Crystal record: Mo2P3 (C2/m)

Mo2P3 was derived from W2P3 (C2/m) by replacing W by Mo.

Method
Structure relaxed by r2SCAN in our DFT code. Relaxed separately: the hybrid HSE06 (our DFT code), PBEsol (our DFT code) and the machine-learned potential PET-OMat-S.

Computing times, on virtual CPUs of a shared AMD EPYC server
Method | k-points | One run
r2SCAN (our DFT code) | 11×11×11 | 2.1 min on 2 CPUs
r2SCAN (VASP) | 11×11×11 | not given
PBEsol (our DFT code) | 11×11×11 | 72 s on 2 CPUs
HSE06 (our DFT code) | 10×10×10 | 84 s on 16 CPUs
PET-OMat-S | n/a | under 1 s on 1 CPU
One run is the wall time to compute the 10-atom cell from scratch, at fixed geometry with those k-points, plus any analysis of its bands, orbitals and charges, which differs between methods.

The formation energy's elemental references include orthorhombic P. HSE06 tends to make a metal's bands too wide and its moments too large, so a GGA is often nearer to measurement. The density of states is a broadened average over interpolated bands, and can be 20% or more from the value at the Fermi level itself.

Properties
Property | Method and value
Formation energy (eV/atom) | r2SCAN gives −0.539, HSE06 gives −0.563, PBEsol gives −0.598, PET-OMat-S gives −0.511
Volume per atom (Å³) | r2SCAN gives 15.52, HSE06 gives 15.16, PBEsol gives 14.92, PET-OMat-S gives 15.71
Bulk modulus (GPa) | PET-OMat-S gives 78
Density of states at E_F (states/eV per atom) | r2SCAN gives 0.33, HSE06 gives 0.21, PBEsol gives 0.38

It has no band gap in r2SCAN, and the states at the Fermi level are mainly Mo d. It has none in HSE06 either.

Stability
At 0 K, PET-OMat-S finds no imaginary vibration in a supercell of 80 atoms.

Structure
The crystal is monoclinic (C2/m). Its primitive cell in extended XYZ format, in Å:
10
Lattice="0 -3.1811 0 -6.3898 1.5905 0.0081 -1.0999 1.5905 -7.6362" pbc="T T T"
P -4.263 -1.591 -1.385
P -3.226 1.591 -6.243
P -5.16 0 -4.136
P -2.329 0 -3.492
P -0.608 -1.591 -0.928
P -6.882 1.591 -6.7
Mo -1.159 -1.591 -4.891
Mo -6.331 1.591 -2.737
Mo -5.003 0 -6.624
Mo -2.487 0 -1.004